Relaxed structures: MgCd4S5

In MgCd4S5, one S atom in 15 (site 2 of 5) was replaced by P or Cl. All runs used one cell of 30 atoms, in which the atoms and the lattice relaxed.

MgCd4S5 (Cm), relaxed in r2SCAN (VASP):
{"group": "Cm", "cell": {"a": 7.15, "b": 4.128, "c": 17.019, "beta": 98.07}, "sites": [["Cd", "2a", 0.1008, 0.5, 0.8026], ["Cd", "2a", 0.2, 0, 0.5998], ["Cd", "2a", 0.2988, 0.5, 0.3968], ["Cd", "2a", 0.3979, 0, 0.1933], ["Mg", "2a", 0.4998, 0.5, 0.9997], ["S", "2a", 0.0507, 0.5, 0.6517], ["S", "2a", 0.1495, 0, 0.4487], ["S", "2a", 0.2487, 0.5, 0.2457], ["S", "2a", 0.3473, 0, 0.0419], ["S", "2a", 0.4516, 0.5, 0.8549]]}

MgCd4S5 (Cm), relaxed in PBEsol (VASP):
{"group": "Cm", "cell": {"a": 7.104, "b": 4.101, "c": 16.874, "beta": 98.09}, "sites": [["Cd", "2a", 0.1006, 0.5, 0.8021], ["Cd", "2a", 0.2, 0, 0.5997], ["Cd", "2a", 0.2989, 0.5, 0.3971], ["Cd", "2a", 0.3982, 0, 0.194], ["Mg", "2a", 0.4999, 0.5, 0.9999], ["S", "2a", 0.0505, 0.5, 0.6511], ["S", "2a", 0.1494, 0, 0.4486], ["S", "2a", 0.2489, 0.5, 0.246], ["S", "2a", 0.3475, 0, 0.0427], ["S", "2a", 0.4512, 0.5, 0.8538]]}

MgCd4S5 (Cm), relaxed in GAM (VASP):
{"group": "Cm", "cell": {"a": 7.266, "b": 4.195, "c": 17.308, "beta": 98.06}, "sites": [["Cd", "2a", 0.1011, 0.5, 0.8035], ["Cd", "2a", 0.1999, 0, 0.6001], ["Cd", "2a", 0.2987, 0.5, 0.3968], ["Cd", "2a", 0.3975, 0, 0.1924], ["Mg", "2a", 0.4999, 0.5, 0.9991], ["S", "2a", 0.0507, 0.5, 0.6523], ["S", "2a", 0.1494, 0, 0.4488], ["S", "2a", 0.2485, 0.5, 0.2454], ["S", "2a", 0.3471, 0, 0.0405], ["S", "2a", 0.452, 0.5, 0.8561]]}

P substituting for S (site 2 of 5) in MgCd4S5 (Cm), 1 in 15, spin-polarized, relaxed in r2SCAN (VASP):
30
Lattice="0.0341 7.2015 -0.0496 -6.2197 -3.6303 -0.0496 -1.8614 1.0747 16.7452" pbc="T T T"
Mg -3.989 -0.104 0.053
S -6.087 3.508 2.302
S -1.946 3.538 2.352
S -4.021 -0.085 2.477
Cd -6.125 -1.3 3.229
Cd -4.021 2.344 3.229
Cd -1.912 5.918 3.254
S -6.126 -1.282 5.779
S -4.037 2.336 5.779
S -1.953 5.942 5.798
Cd -6.109 1.12 6.619
Cd -4.031 4.729 6.629
Cd -1.976 1.147 6.679
S -6.142 1.139 9.165
S -1.985 1.167 9.229
S -4.053 4.727 9.179
Cd -4.067 -0.059 10.006
Cd -6.127 3.526 10.046
Cd -1.982 3.563 10.096
S -4.128 -0.024 12.543
S -6.174 3.529 12.597
S -2.008 3.602 12.646
Cd -6.161 -1.252 13.455
Cd -4.081 2.351 13.455
Cd -2.108 6.031 13.522
S -5.887 -1.362 15.988
P -7.94 2.177 15.994
S -3.849 2.168 15.988
Mg -3.86 4.527 16.632
Mg -7.901 4.67 16.582

P substituting for S (site 2 of 5) in MgCd4S5 (Cm), 1 in 15, spin-polarized, relaxed in PBEsol (VASP):
30
Lattice="0.0009 7.1331 -0.0008 -6.177 -3.5674 -0.0008 -2.0556 1.1868 16.6415" pbc="T T T"
S -6.176 3.573 2.448
S -2.065 3.563 2.448
S -4.108 -0.006 2.451
Cd -6.176 -1.181 3.276
Cd -4.125 2.372 3.276
Cd -2.048 5.938 3.283
S -6.176 -1.19 5.809
S -4.117 2.377 5.809
S -2.056 5.943 5.816
Cd -4.118 4.753 6.65
Cd -6.173 1.186 6.653
Cd -2.058 1.19 6.65
S -6.174 1.187 9.178
S -2.057 1.19 9.178
S -4.117 4.753 9.177
Cd -4.112 -0.004 10.027
Cd -6.177 3.564 10.029
Cd -2.057 3.569 10.029
S -4.114 -0.003 12.542
S -6.185 3.562 12.544
S -2.059 3.576 12.545
Cd -6.178 -1.189 13.405
Cd -4.118 2.378 13.405
Cd -2.063 5.947 13.476
S -6.17 -1.193 15.918
S -4.111 2.373 15.918
P -2.05 5.94 15.985
Mg -8.228 -2.337 16.621
Mg -6.13 1.161 16.626
Mg -4.149 4.727 16.621

P substituting for S (site 2 of 5) in MgCd4S5 (Cm), 1 in 15, spin-polarized, relaxed in GAM (VASP):
30
Lattice="0.023 7.3117 -0.0366 -6.3206 -3.6758 -0.0366 -1.9515 1.1267 17.0578" pbc="T T T"
Mg -4.102 -0.073 0.06
S -6.219 3.584 2.346
S -2.008 3.607 2.383
S -4.116 -0.066 2.499
Cd -6.249 -1.296 3.295
Cd -4.117 2.397 3.295
Cd -1.985 6.029 3.305
S -6.253 -1.283 5.896
S -4.13 2.395 5.896
S -2.019 6.049 5.902
Cd -6.241 1.161 6.747
Cd -2.037 1.176 6.814
Cd -4.129 4.825 6.777
S -6.266 1.176 9.347
S -2.05 1.193 9.41
S -4.15 4.828 9.373
Cd -4.168 -0.036 10.24
Cd -6.259 3.601 10.246
Cd -2.042 3.633 10.283
S -4.2 -0.017 12.82
S -6.281 3.606 12.848
S -2.057 3.65 12.885
Cd -6.273 -1.256 13.745
Cd -4.163 2.398 13.745
Cd -2.134 6.116 13.78
S -6.086 -1.329 16.326
P -8.168 2.274 16.34
S -4.006 2.273 16.326
Mg -8.142 4.792 16.919
Mg -4.015 4.668 16.956

Cl substituting for S (site 2 of 5) in MgCd4S5 (Cm), 1 in 15, spin-polarized, relaxed in r2SCAN (VASP):
30
Lattice="0.0013 7.214 -0.0011 -6.2468 -3.6081 -0.0011 -2.0774 1.1994 16.9516" pbc="T T T"
Mg -6.245 -3.468 0.098
Mg -4.042 -0.071 0.098
Mg -2.202 3.535 0.098
S -4.176 0.006 2.489
S -6.243 3.591 2.488
S -2.068 3.612 2.489
Cd -6.245 -1.219 3.398
Cd -4.149 2.41 3.398
Cd -2.092 6.018 3.39
S -6.246 -1.205 5.927
S -4.162 2.404 5.927
S -2.081 6.011 5.917
Cd -6.247 1.202 6.781
Cd -2.081 1.198 6.788
Cd -4.159 4.809 6.787
S -6.261 1.21 9.34
S -2.079 1.181 9.345
S -4.144 4.817 9.344
Cd -4.187 0.012 10.178
Cd -6.219 3.617 10.177
Cd -2.078 3.578 10.178
S -4.201 0.021 12.773
S -6.204 3.627 12.773
S -2.079 3.56 12.774
Cd -2.079 6.01 13.245
Cd -6.244 -1.205 13.627
Cd -4.161 2.402 13.627
S -6.241 -1.206 16.242
S -4.159 2.4 16.242
Cl -2.076 6.008 16.355

Cl substituting for S (site 2 of 5) in MgCd4S5 (Cm), 1 in 15, spin-polarized, relaxed in PBEsol (VASP):
30
Lattice="0.0012 7.1634 -0.0015 -6.203 -3.5827 -0.0015 -2.0612 1.19 16.8052" pbc="T T T"
Mg -6.201 -3.453 0.095
Mg -4.022 -0.066 0.096
Mg -2.178 3.515 0.095
S -4.149 0.007 2.491
S -6.199 3.563 2.489
S -2.05 3.587 2.49
Cd -6.201 -1.214 3.373
Cd -4.117 2.395 3.373
Cd -2.079 5.976 3.366
S -6.202 -1.198 5.884
S -4.132 2.387 5.884
S -2.067 5.969 5.875
Cd -6.203 1.193 6.721
Cd -2.066 1.19 6.73
Cd -4.13 4.775 6.728
S -6.215 1.2 9.259
S -2.064 1.173 9.266
S -4.115 4.782 9.265
Cd -4.155 0.011 10.086
Cd -6.176 3.59 10.085
Cd -2.062 3.554 10.086
S -4.172 0.02 12.656
S -2.064 3.535 12.657
S -6.16 3.601 12.655
Cd -2.064 5.967 13.12
Cd -6.199 -1.197 13.504
Cd -4.131 2.385 13.504
S -6.195 -1.199 16.084
S -4.128 2.382 16.084
Cl -2.059 5.965 16.185

Cl substituting for S (site 2 of 5) in MgCd4S5 (Cm), 1 in 15, spin-polarized, relaxed in GAM (VASP):
30
Lattice="0.0013 7.3374 -0.0007 -6.3538 -3.6698 -0.0007 -2.1146 1.2208 17.2899" pbc="T T T"
Mg -6.353 -3.476 0.118
Mg -4.07 -0.096 0.118
Mg -2.285 3.571 0.118
S -4.241 0.002 2.508
S -6.35 3.663 2.507
S -2.111 3.668 2.508
Cd -2.121 6.117 3.439
Cd -6.352 -1.232 3.452
Cd -4.228 2.448 3.452
S -6.353 -1.224 6.024
S -4.235 2.445 6.024
S -2.116 6.114 6.011
Cd -6.355 1.223 6.907
Cd -2.117 1.218 6.909
Cd -4.23 4.892 6.908
S -6.364 1.228 9.521
S -2.116 1.206 9.522
S -4.22 4.897 9.521
Cd -4.255 0.01 10.383
Cd -2.115 3.643 10.383
Cd -6.329 3.679 10.382
S -4.263 0.015 13.043
S -2.115 3.634 13.043
S -6.322 3.683 13.042
Cd -2.114 6.113 13.585
Cd -6.351 -1.225 13.902
Cd -4.233 2.444 13.902
S -6.35 -1.225 16.593
S -4.233 2.443 16.593
Cl -2.114 6.112 16.721
